Computed properties of BiSbS2Te (P2/m)

BiSbS2Te was derived from BiSbSe2Te (P2/m; itself made from Sb2Se2Te by substitution) by replacing Se by S.

VASP relaxed the cell in PBE+D3(BJ), with PBE PAW potentials (S, Sb, Te, Bi_d), a 450 eV cutoff, Gaussian smearing of 0.02 eV. That geometry also served for the hybrid HSE06@PBE (GPAW). A copy was also relaxed with the machine-learned potential PET-MAD-S 1.6+D3(BJ).

Computing times, on virtual CPUs of a shared server
Method | k-points | One run
PBE+D3(BJ) (VASP) | 4×6×3 | not given
mBJ (VASP) | 4×6×3 | not given
HSE06@PBE (GPAW) | 2×4×2 | 2.4 min on 4 CPUs
PET-MAD-S 1.6+D3(BJ) | n/a | under 1 s on 1 CPU
One run is the wall time to compute the 10-atom cell from scratch, at fixed geometry with those k-points, plus any analysis of its bands, orbitals and charges, which differs between methods.

Spin-orbit coupling is left out of the properties listed below, though the crystal holds Bi and Te. The formation energy's elemental references include the S8 molecule.

Property | Method and value
Band gap (eV) | PBE+D3(BJ) gives 0.80, HSE06@PBE gives 1.30
Formation energy (eV/atom) | PBE+D3(BJ) gives −0.271, PET-MAD-S 1.6+D3(BJ) gives −0.282
Volume per atom (Å³) | PBE+D3(BJ) gives 27.13, PET-MAD-S 1.6+D3(BJ) gives 27.72
Bulk modulus (GPa) | PET-MAD-S 1.6+D3(BJ) gives 37
Harmonic-mean electron mass (m_e) | PBE+D3(BJ) gives 0.210

In PBE+D3(BJ) the gap is indirect; the valence edge is mainly S p.

At 0 K, PET-MAD-S 1.6+D3(BJ) finds it unstable, with imaginary vibration in a supercell of 80 atoms (down to 41i cm⁻¹).

The crystal is monoclinic, P2/m (No. 10), with a = 7.074 Å, b = 4.075 Å, c = 9.705 Å, β = 104.1°. Its sites are S 2m (0.199, 0, 0.634), 2n (0.277, 1/2, 0.373); Sb 2n (0.091, 1/2, 0.777); Te 1a (0, 0, 0), 1e (1/2, 1/2, 0); Bi 2m (0.408, 0, 0.228).